Relaxed structures: TiCo6Si5

Hydrostatic pressure was applied to TiCo6Si5. The atoms and the lattice relaxed at each pressure.

TiCo6Si5 (Cmmm), spin-polarized, relaxed in PBEsol:
{"group": "Cmmm", "cell": {"a": 3.991, "b": 12.061, "c": 5.344}, "sites": [["Co", "4l", 0, 0.5, 0.2624], ["Co", "8n", 0, 0.1748, 0.2527], ["Si", "2d", 0, 0, 0.5], ["Si", "4i", 0, 0.3372, 0], ["Si", "4j", 0, 0.3354, 0.5], ["Ti", "2a", 0, 0, 0]]}

TiCo6Si5 (Cmmm), at 1.5 GPa, spin-polarized, relaxed in PBEsol:
{"group": "Cmmm", "cell": {"a": 3.995, "b": 12.079, "c": 5.296}, "sites": [["Co", "4l", 0, 0.5, 0.2616], ["Co", "8n", 0, 0.1752, 0.2527], ["Si", "2d", 0, 0, 0.5], ["Si", "4i", 0, 0.3373, 0], ["Si", "4j", 0, 0.3357, 0.5], ["Ti", "2a", 0, 0, 0]]}

TiCo6Si5 (Cmmm), at 1.5 GPa, spin-polarized, relaxed in r2SCAN (doubtful):
{"group": "Cmmm", "cell": {"a": 3.926, "b": 11.864, "c": 5.584}, "sites": [["Co", "4l", 0, 0.5, 0.2647], ["Co", "8n", 0, 0.1714, 0.2539], ["Si", "2d", 0, 0, 0.5], ["Si", "4i", 0, 0.337, 0], ["Si", "4j", 0, 0.3321, 0.5], ["Ti", "2a", 0, 0, 0]]}

TiCo6Si5 (Cmmm), at 3 GPa, spin-polarized, relaxed in PBEsol:
{"group": "Cmmm", "cell": {"a": 3.987, "b": 12.051, "c": 5.287}, "sites": [["Co", "4l", 0, 0.5, 0.2614], ["Co", "8n", 0, 0.175, 0.2528], ["Si", "2d", 0, 0, 0.5], ["Si", "4i", 0, 0.3372, 0], ["Si", "4j", 0, 0.3357, 0.5], ["Ti", "2a", 0, 0, 0]]}

TiCo6Si5 (Cmmm), at 3 GPa, spin-polarized, relaxed in r2SCAN (doubtful):
{"group": "Cmmm", "cell": {"a": 3.919, "b": 11.836, "c": 5.572}, "sites": [["Co", "4l", 0, 0.5, 0.2646], ["Co", "8n", 0, 0.1713, 0.2539], ["Si", "2d", 0, 0, 0.5], ["Si", "4i", 0, 0.3369, 0], ["Si", "4j", 0, 0.3322, 0.5], ["Ti", "2a", 0, 0, 0]]}

TiCo6Si5 (Cmmm), at 6 GPa, spin-polarized, relaxed in PBEsol:
{"group": "Cmmm", "cell": {"a": 3.971, "b": 11.996, "c": 5.271}, "sites": [["Co", "4l", 0, 0.5, 0.2612], ["Co", "8n", 0, 0.1748, 0.2529], ["Si", "2d", 0, 0, 0.5], ["Si", "4i", 0, 0.337, 0], ["Si", "4j", 0, 0.3357, 0.5], ["Ti", "2a", 0, 0, 0]]}
